BaCu2AlS4 (I-42m)

BaCu2AlS4 was built from BaCu2GaS4 (I-42m) by replacing Ga by Al.

Our DFT code relaxed the cell in r2SCAN, with our DFT code's soft PAW datasets, plane waves to 500 eV, Gaussian smearing of 0.1 eV. That geometry also served for the hybrid HSE12+SOC (our DFT code). A copy was also relaxed with PBEsol (our DFT code).

Computing times, on virtual CPUs of a shared AMD EPYC server
Method | k-points | One run
r2SCAN (our DFT code) | 8×8×8 | 1.8 min on 1 CPU
PBEsol (our DFT code) | 8×8×8 | 61 s on 1 CPU
MS-PBEl (VASP) | 8×8×8 | not given
TPSS (VASP) | 8×8×8 | not given
HSE12+SOC (our DFT code) | 7×7×7 | 5.5 min on 16 CPUs
One run is the wall time to compute the 8-atom cell from scratch, at fixed geometry with those k-points, plus any analysis of its bands, orbitals and charges, which differs between methods.

The formation energy's elemental references include the S8 molecule. HSE12+SOC tends to make a metal's bands too wide and its moments too large, so a GGA is often nearer to measurement. HSE12 is a refit of the screened hybrid HSE06, with more exact exchange. The density of states is a broadened average over interpolated bands, and can be 20% or more from the value at the Fermi level itself.

The crystal is tetragonal (I-42m). Its primitive cell in POSCAR format:
BaCu2AlS4
1.0
-3.1971 3.1971 4.1077
3.1971 -3.1971 4.1077
3.1971 3.1971 -4.1077
S Cu Al Ba
4 2 1 1
Direct
0.5296 0.5296 0.3948
0.4704 0.8652 0
0.1348 0.1348 0.6052
0.8652 0.4704 0
0.75 0.25 0.5
0.25 0.75 0.5
0.5 0.5 0
0 0 0

Property | Method and value
Formation energy (eV/atom) | r2SCAN gives −1.136, PBEsol gives −0.976
Volume per atom (Å³) | r2SCAN gives 20.99, PBEsol gives 20.25
Bulk modulus (GPa) | PBEsol gives 67
Density of states at E_F (states/eV per atom) | r2SCAN gives 0.48, HSE12+SOC gives 0.36, PBEsol gives 0.46
Shear modulus (GPa) | PBEsol gives 23
Debye temperature from elasticity (K) | PBEsol gives 282
Highest phonon at Γ (cm⁻¹) | PBEsol gives 447

It has no band gap in r2SCAN, and the states at the Fermi level are mainly S p and Cu d. It has none in HSE12+SOC either.

At 0 K, r2SCAN finds no imaginary vibration in a supercell of 64 atoms.